Relaxed structures: Ge2SbGaTe5

Biaxial strain was applied to Ge2SbGaTe5 in the (0001) plane. Positive strain is tensile. Indices refer to the conventional cell of the ordered crystal (P3m1). The atoms and the rest of the lattice relaxed, so that the only stress is the imposed one.

Ge2SbGaTe5 (P3m1), -4.5% biaxial strain in the (0001) plane, relaxed in rev-vdW-DF2 (VASP):
{"group": "P3m1", "cell": {"a": 4.006, "c": 17.545}, "sites": [["Ga", "1a", 0, 0, 0.3231], ["Ge", "1b", "1/3", "2/3", 0.9022], ["Ge", "1c", "2/3", "1/3", 0.1114], ["Sb", "1a", 0, 0, 0.677], ["Te", "1a", 0, 0, 0.0038], ["Te", "1b", "1/3", "2/3", 0.208], ["Te", "1b", "1/3", "2/3", 0.5709], ["Te", "1c", "2/3", "1/3", 0.405], ["Te", "1c", "2/3", "1/3", 0.7987]]}

Ge2SbGaTe5 (P3m1), -4.5% biaxial strain in the (0001) plane, other dimensions held, relaxed in rev-vdW-DF2 (VASP):
{"group": "P3m1", "cell": {"a": 4.006, "c": 16.767}, "sites": [["Ga", "1a", 0, 0, 0.3242], ["Ge", "1b", "1/3", "2/3", 0.9012], ["Ge", "1c", "2/3", "1/3", 0.1119], ["Sb", "1a", 0, 0, 0.6728], ["Te", "1a", 0, 0, 0.0059], ["Te", "1b", "1/3", "2/3", 0.2124], ["Te", "1b", "1/3", "2/3", 0.5632], ["Te", "1c", "2/3", "1/3", 0.4103], ["Te", "1c", "2/3", "1/3", 0.7982]]}
